Relaxed structures: Pd3NiSn6

One point defect at a time was put into Pd3NiSn6: Sn vacancy (next to 1 Ni, 4 Pd and 4 Sn); Sn interstitial. The perfect cell has 40 atoms. Its lattice was held, and the atoms relaxed.

Pd3NiSn6 (P21/c), relaxed in r2SCAN:
{"group": "P2_1/c", "cell": {"a": 7.106, "b": 6.511, "c": 10.903, "beta": 125.03}, "sites": [["Ni", "2a", 0, 0, 0], ["Pd", "2d", 0.5, 0, 0.5], ["Pd", "4e", 0.2872, 0.6679, 0.2617], ["Sn", "4e", 0.0747, 0.024, 0.2533], ["Sn", "4e", 0.242, 0.1682, 0.5893], ["Sn", "4e", 0.3896, 0.6415, 0.5683]]}

Pd3NiSn6 (P21/c), relaxed in PBEsol:
{"group": "P2_1/c", "cell": {"a": 7.051, "b": 6.457, "c": 10.883, "beta": 125.42}, "sites": [["Ni", "2a", 0, 0, 0], ["Pd", "2d", 0.5, 0, 0.5], ["Pd", "4e", 0.2864, 0.6733, 0.2589], ["Sn", "4e", 0.0734, 0.0284, 0.2522], ["Sn", "4e", 0.235, 0.164, 0.585], ["Sn", "4e", 0.3937, 0.6405, 0.5697]]}

A neutral Sn vacancy (next to 1 Ni, 4 Pd and 4 Sn) in Pd3NiSn6 (P21/c), 40-atom cell, relaxed in r2SCAN:
39
Lattice="7.1052 6.5107 -0.0698 -7.1052 6.5107 0.0698 -6.17 0 8.9892" pbc="T T T"
Pd -3.562 3.312 0.079
Ni 0.106 6.42 0.117
Sn 2.536 5.553 0.532
Sn 1.614 2.139 0.553
Sn -4.917 5.521 0.773
Sn 1.133 8.704 0.795
Pd 0.451 4.222 1.866
Pd 3.563 7.542 2.124
Sn -2.179 10.014 2.125
Sn -8.1 6.59 2.194
Sn -2.002 3.309 2.339
Pd -3.384 7.493 2.378
Sn -0.893 6.454 2.455
Pd 0.362 10.752 2.512
Sn 2.526 5.342 3.616
Sn -5.557 8.794 3.665
Sn -4.328 5.243 3.795
Sn 1.395 8.563 3.853
Ni -3.373 2.859 4.333
Ni -3.253 9.765 4.413
Pd -6.756 6.502 4.528
Pd 0.171 6.376 4.89
Sn -2.245 7.568 5.06
Sn -7.972 4.122 5.177
Sn -8.87 7.795 5.625
Sn -4.061 3.374 6.626
Sn 2.285 6.547 6.558
Pd -6.493 2.245 6.672
Sn -5.256 6.461 6.717
Sn -4.201 9.754 6.745
Pd -2.685 5.719 6.902
Pd -9.57 5.446 7.054
Sn -0.123 4.78 7.272
Pd -6.589 8.709 7.458
Sn -7.245 4.271 8.323
Sn -1.337 7.594 8.377
Pd -9.301 9.872 8.615
Ni -6.068 0.203 8.806
Sn -8.506 7.304 8.766

A neutral Sn vacancy (next to 1 Ni, 4 Pd and 4 Sn) in Pd3NiSn6 (P21/c), 40-atom cell, relaxed in PBEsol:
39
Lattice="7.0503 6.4575 -0.1079 -7.0503 6.4575 0.1079 -6.1708 0 8.964" pbc="T T T"
Pd -3.557 3.294 0.126
Ni 0.108 6.359 0.131
Sn 2.532 5.47 0.465
Sn 1.605 2.133 0.562
Sn -4.943 5.463 0.816
Sn 1.09 8.652 0.795
Pd 0.464 4.219 1.875
Pd 3.503 7.506 2.039
Sn -2.162 9.927 2.105
Sn -8.051 6.561 2.207
Sn -1.965 3.285 2.351
Pd -3.387 7.447 2.383
Sn -0.904 6.427 2.454
Pd 0.364 10.677 2.537
Sn 2.538 5.364 3.576
Sn -5.52 8.761 3.709
Sn 1.345 8.476 3.839
Sn -4.217 5.212 3.855
Ni -3.359 2.795 4.314
Ni -3.224 9.742 4.416
Pd -6.662 6.454 4.489
Pd 0.156 6.278 4.878
Sn -2.19 7.572 5.078
Sn -7.9 4.14 5.19
Sn -8.776 7.715 5.627
Sn 2.265 6.527 6.522
Sn -4.12 3.278 6.602
Pd -6.562 2.189 6.671
Pd -2.734 5.6 6.746
Sn -5.267 6.421 6.718
Sn -4.239 9.656 6.726
Pd -9.535 5.34 7.027
Sn -0.168 4.742 7.228
Pd -6.625 8.626 7.454
Sn -7.235 4.212 8.337
Sn -1.456 7.518 8.291
Pd -9.256 9.77 8.568
Ni -6.112 0.24 8.754
Sn -8.522 7.197 8.751

A neutral Sn interstitial in Pd3NiSn6 (P21/c), 40-atom cell, relaxed in r2SCAN:
41
Lattice="7.1052 6.5107 -0.0698 -7.1052 6.5107 0.0698 -6.17 0 8.9892" pbc="T T T"
Pd 3.49 9.792 -0.023
Ni -7.083 6.469 0.209
Sn -4.498 5.787 0.43
Sn 2.125 5.472 0.622
Sn 1.077 8.606 0.566
Sn 1.12 2.236 0.748
Pd 3.441 7.554 1.74
Pd -3.44 7.735 2.059
Sn -2.329 10.391 2.055
Sn -2.098 3.388 2.232
Sn -1.05 6.566 2.22
Sn -1.158 0.453 2.343
Sn -6.461 4.695 2.301
Pd 0.425 4.323 2.519
Pd -0.482 8.979 3.302
Sn 2.894 5.527 3.737
Sn -3.884 5.645 3.837
Sn 2.088 8.627 3.803
Sn -5.3 8.846 3.879
Pd -6.528 6.533 4.437
Ni -2.966 9.812 4.404
Pd 0.48 6.567 4.5
Ni -2.985 3.368 4.569
Sn -0.594 4.16 5.098
Sn -7.776 4.315 5.371
Sn -8.878 7.692 5.367
Sn -1.833 7.712 5.351
Pd -2.637 5.404 6.537
Sn -4.227 3.158 6.711
Pd -9.838 5.508 6.75
Sn -5.157 6.266 6.692
Sn 1.863 6.36 6.722
Pd -6.465 8.642 6.656
Sn -4.009 9.635 6.67
Pd -6.644 2.16 6.952
Sn -7.326 10.866 8.126
Sn -7.452 4.359 8.288
Sn -1.478 7.313 8.297
Sn -8.468 7.573 8.325
Pd -2.665 3.332 8.792
Ni -6.258 6.477 8.902

A neutral Sn interstitial in Pd3NiSn6 (P21/c), 40-atom cell, relaxed in PBEsol:
41
Lattice="7.0503 6.4575 -0.1079 -7.0503 6.4575 0.1079 -6.1708 0 8.964" pbc="T T T"
Ni -7.016 6.416 0.255
Sn -4.438 5.747 0.491
Sn 2.1 5.436 0.629
Sn 1.043 8.563 0.551
Sn 1.11 2.235 0.705
Pd 3.403 7.516 1.736
Sn -2.338 10.386 2.042
Pd -3.383 7.734 2.073
Sn -2.112 3.39 2.233
Sn -1.054 6.476 2.184
Sn -1.139 0.484 2.329
Sn -6.411 4.659 2.341
Pd 0.423 4.278 2.506
Pd -0.541 8.885 3.232
Sn 2.866 5.498 3.743
Sn -3.872 5.626 3.83
Sn 2.02 8.572 3.763
Sn -5.286 8.745 3.868
Ni -2.968 9.71 4.365
Pd -6.517 6.475 4.47
Pd 0.445 6.514 4.465
Ni -2.992 3.35 4.56
Sn -0.596 4.109 5.067
Sn -1.852 7.63 5.314
Sn -7.734 4.252 5.367
Sn -8.882 7.607 5.363
Pd -2.61 5.331 6.525
Sn -4.025 9.544 6.627
Sn -4.266 3.139 6.67
Sn -5.112 6.204 6.681
Sn 1.827 6.288 6.677
Pd -6.465 8.533 6.659
Pd -9.772 5.438 6.782
Pd -6.65 2.104 6.949
Sn -7.28 10.757 8.131
Sn -7.427 4.305 8.289
Sn -1.533 7.249 8.269
Sn -8.462 7.528 8.315
Pd -2.694 3.326 8.722
Ni -6.259 6.439 8.85
Pd -2.722 9.709 8.91
